Relaxed structures: TiAu4

Biaxial strain was applied to TiAu4 in the (001) plane. Positive strain is tensile. The atoms and the rest of the lattice relaxed, so that the only stress is the imposed one.

TiAu4 (I4/m), relaxed in optPBE-vdW (VASP):
{"group": "I4/m", "cell": {"a": 6.609, "c": 4.027}, "sites": [["Au", "8h", 0.1052, 0.707, 0.5], ["Ti", "2a", 0, 0, 0]]}

TiAu4 (I4/m), relaxed in r2SCAN+rVV10+SOC (our DFT code):
{"group": "I4/m", "cell": {"a": 6.479, "c": 3.947}, "sites": [["Au", "8h", 0.1053, 0.7063, 0.5], ["Ti", "2a", 0, 0, 0]]}

TiAu4 (I4/m), relaxed in HSEsol (our DFT code):
{"group": "I4/m", "cell": {"a": 6.447, "c": 3.941}, "sites": [["Au", "8h", 0.1055, 0.7065, 0.5], ["Ti", "2a", 0, 0, 0]]}

TiAu4 (I4/m), -2% biaxial strain in the (001) plane, relaxed in r2SCAN (our DFT code):
{"group": "I4/m", "cell": {"a": 6.403, "c": 4.101}, "sites": [["Au", "8h", 0.1064, 0.7054, 0.5], ["Ti", "2a", 0, 0, 0]]}

TiAu4 (I4/m), -2% biaxial strain in the (001) plane, relaxed in PBEsol (our DFT code):
{"group": "I4/m", "cell": {"a": 6.342, "c": 4.073}, "sites": [["Au", "8h", 0.106, 0.7047, 0.5], ["Ti", "2a", 0, 0, 0]]}

TiAu4 (I4/m), -2% biaxial strain in the (001) plane, relaxed in optPBE-vdW (VASP):
{"group": "I4/m", "cell": {"a": 6.477, "c": 4.156}, "sites": [["Au", "8h", 0.1063, 0.7055, 0.5], ["Ti", "2a", 0, 0, 0]]}

TiAu4 (I4/m), -2% biaxial strain in the (001) plane, relaxed in r2SCAN+rVV10+SOC (our DFT code):
{"group": "I4/m", "cell": {"a": 6.35, "c": 4.075}, "sites": [["Au", "8h", 0.1061, 0.7049, 0.5], ["Ti", "2a", 0, 0, 0]]}

TiAu4 (I4/m), -2% biaxial strain in the (001) plane, relaxed in HSE06 (our DFT code):
{"group": "I4/m", "cell": {"a": 6.424, "c": 4.062}, "sites": [["Au", "8h", 0.1062, 0.706, 0.5], ["Ti", "2a", 0, 0, 0]]}

TiAu4 (I4/m), -2% biaxial strain in the (001) plane, relaxed in HSEsol (our DFT code):
{"group": "I4/m", "cell": {"a": 6.318, "c": 4.063}, "sites": [["Au", "8h", 0.1064, 0.7051, 0.5], ["Ti", "2a", 0, 0, 0]]}

TiAu4 (I4/m), -1% biaxial strain in the (001) plane, relaxed in r2SCAN (our DFT code):
{"group": "I4/m", "cell": {"a": 6.468, "c": 4.034}, "sites": [["Au", "8h", 0.1059, 0.7062, 0.5], ["Ti", "2a", 0, 0, 0]]}

TiAu4 (I4/m), -1% biaxial strain in the (001) plane, relaxed in PBEsol (our DFT code):
{"group": "I4/m", "cell": {"a": 6.407, "c": 4.009}, "sites": [["Au", "8h", 0.1056, 0.7054, 0.5], ["Ti", "2a", 0, 0, 0]]}

TiAu4 (I4/m), -1% biaxial strain in the (001) plane, relaxed in optPBE-vdW (VASP):
{"group": "I4/m", "cell": {"a": 6.543, "c": 4.09}, "sites": [["Au", "8h", 0.1058, 0.7063, 0.5], ["Ti", "2a", 0, 0, 0]]}

TiAu4 (I4/m), -1% biaxial strain in the (001) plane, relaxed in r2SCAN+rVV10+SOC (our DFT code):
{"group": "I4/m", "cell": {"a": 6.414, "c": 4.012}, "sites": [["Au", "8h", 0.1058, 0.7056, 0.5], ["Ti", "2a", 0, 0, 0]]}

TiAu4 (I4/m), -1% biaxial strain in the (001) plane, relaxed in HSE06 (our DFT code):
{"group": "I4/m", "cell": {"a": 6.49, "c": 3.999}, "sites": [["Au", "8h", 0.1057, 0.7067, 0.5], ["Ti", "2a", 0, 0, 0]]}

TiAu4 (I4/m), -1% biaxial strain in the (001) plane, relaxed in HSEsol (our DFT code):
{"group": "I4/m", "cell": {"a": 6.383, "c": 4.002}, "sites": [["Au", "8h", 0.106, 0.7058, 0.5], ["Ti", "2a", 0, 0, 0]]}

TiAu4 (I4/m), +1% biaxial strain in the (001) plane, relaxed in r2SCAN (our DFT code):
{"group": "I4/m", "cell": {"a": 6.599, "c": 3.909}, "sites": [["Au", "8h", 0.1048, 0.7075, 0.5], ["Ti", "2a", 0, 0, 0]]}

TiAu4 (I4/m), +1% biaxial strain in the (001) plane, relaxed in PBEsol (our DFT code):
{"group": "I4/m", "cell": {"a": 6.537, "c": 3.886}, "sites": [["Au", "8h", 0.1048, 0.7065, 0.5], ["Ti", "2a", 0, 0, 0]]}

TiAu4 (I4/m), +1% biaxial strain in the (001) plane, relaxed in optPBE-vdW (VASP):
{"group": "I4/m", "cell": {"a": 6.676, "c": 3.962}, "sites": [["Au", "8h", 0.1045, 0.7077, 0.5], ["Ti", "2a", 0, 0, 0]]}

TiAu4 (I4/m), +1% biaxial strain in the (001) plane, relaxed in r2SCAN+rVV10+SOC (our DFT code):
{"group": "I4/m", "cell": {"a": 6.544, "c": 3.886}, "sites": [["Au", "8h", 0.1049, 0.7068, 0.5], ["Ti", "2a", 0, 0, 0]]}

TiAu4 (I4/m), +1% biaxial strain in the (001) plane, relaxed in HSE06 (our DFT code):
{"group": "I4/m", "cell": {"a": 6.621, "c": 3.87}, "sites": [["Au", "8h", 0.1044, 0.7082, 0.5], ["Ti", "2a", 0, 0, 0]]}

TiAu4 (I4/m), +1% biaxial strain in the (001) plane, relaxed in HSEsol (our DFT code):
{"group": "I4/m", "cell": {"a": 6.512, "c": 3.874}, "sites": [["Au", "8h", 0.1049, 0.7072, 0.5], ["Ti", "2a", 0, 0, 0]]}

TiAu4 (I4/m), +2% biaxial strain in the (001) plane, relaxed in r2SCAN (our DFT code):
{"group": "I4/m", "cell": {"a": 6.664, "c": 3.846}, "sites": [["Au", "8h", 0.1041, 0.708, 0.5], ["Ti", "2a", 0, 0, 0]]}

TiAu4 (I4/m), +2% biaxial strain in the (001) plane, relaxed in PBEsol (our DFT code):
{"group": "I4/m", "cell": {"a": 6.601, "c": 3.826}, "sites": [["Au", "8h", 0.1043, 0.7068, 0.5], ["Ti", "2a", 0, 0, 0]]}

TiAu4 (I4/m), +2% biaxial strain in the (001) plane, relaxed in LDA (VASP):
{"group": "I4/m", "cell": {"a": 6.558, "c": 3.796}, "sites": [["Au", "8h", 0.1044, 0.7066, 0.5], ["Ti", "2a", 0, 0, 0]]}

TiAu4 (I4/m), +2% biaxial strain in the (001) plane, relaxed in optPBE-vdW (VASP):
{"group": "I4/m", "cell": {"a": 6.742, "c": 3.898}, "sites": [["Au", "8h", 0.1037, 0.7083, 0.5], ["Ti", "2a", 0, 0, 0]]}

TiAu4 (I4/m), +2% biaxial strain in the (001) plane, relaxed in r2SCAN+rVV10+SOC (our DFT code):
{"group": "I4/m", "cell": {"a": 6.609, "c": 3.825}, "sites": [["Au", "8h", 0.1043, 0.7072, 0.5], ["Ti", "2a", 0, 0, 0]]}

TiAu4 (I4/m), +2% biaxial strain in the (001) plane, relaxed in HSE06 (our DFT code):
{"group": "I4/m", "cell": {"a": 6.686, "c": 3.808}, "sites": [["Au", "8h", 0.1036, 0.7088, 0.5], ["Ti", "2a", 0, 0, 0]]}

TiAu4 (I4/m), +2% biaxial strain in the (001) plane, relaxed in HSEsol (our DFT code):
{"group": "I4/m", "cell": {"a": 6.576, "c": 3.813}, "sites": [["Au", "8h", 0.1042, 0.7077, 0.5], ["Ti", "2a", 0, 0, 0]]}

TiAu4 (I4/m), +2% biaxial strain in the (001) plane, other dimensions held, relaxed in r2SCAN (our DFT code):
{"group": "I4/m", "cell": {"a": 6.664, "c": 3.972}, "sites": [["Au", "8h", 0.1054, 0.7085, 0.5], ["Ti", "2a", 0, 0, 0]]}

TiAu4 (I4/m), +2% biaxial strain in the (001) plane, other dimensions held, relaxed in PBEsol (our DFT code):
{"group": "I4/m", "cell": {"a": 6.601, "c": 3.945}, "sites": [["Au", "8h", 0.1053, 0.7072, 0.5], ["Ti", "2a", 0, 0, 0]]}

TiAu4 (I4/m), +2% biaxial strain in the (001) plane, other dimensions held, relaxed in optPBE-vdW (VASP):
{"group": "I4/m", "cell": {"a": 6.742, "c": 4.026}, "sites": [["Au", "8h", 0.1051, 0.7087, 0.5], ["Ti", "2a", 0, 0, 0]]}

TiAu4 (I4/m), +2% biaxial strain in the (001) plane, other dimensions held, relaxed in r2SCAN+rVV10+SOC (our DFT code):
{"group": "I4/m", "cell": {"a": 6.609, "c": 3.947}, "sites": [["Au", "8h", 0.1053, 0.7076, 0.5], ["Ti", "2a", 0, 0, 0]]}

TiAu4 (I4/m), +2% biaxial strain in the (001) plane, other dimensions held, relaxed in HSE06 (our DFT code):
{"group": "I4/m", "cell": {"a": 6.686, "c": 3.93}, "sites": [["Au", "8h", 0.1048, 0.7092, 0.5], ["Ti", "2a", 0, 0, 0]]}

TiAu4 (I4/m), +2% biaxial strain in the (001) plane, other dimensions held, relaxed in HSEsol (our DFT code):
{"group": "I4/m", "cell": {"a": 6.576, "c": 3.941}, "sites": [["Au", "8h", 0.1054, 0.708, 0.5], ["Ti", "2a", 0, 0, 0]]}
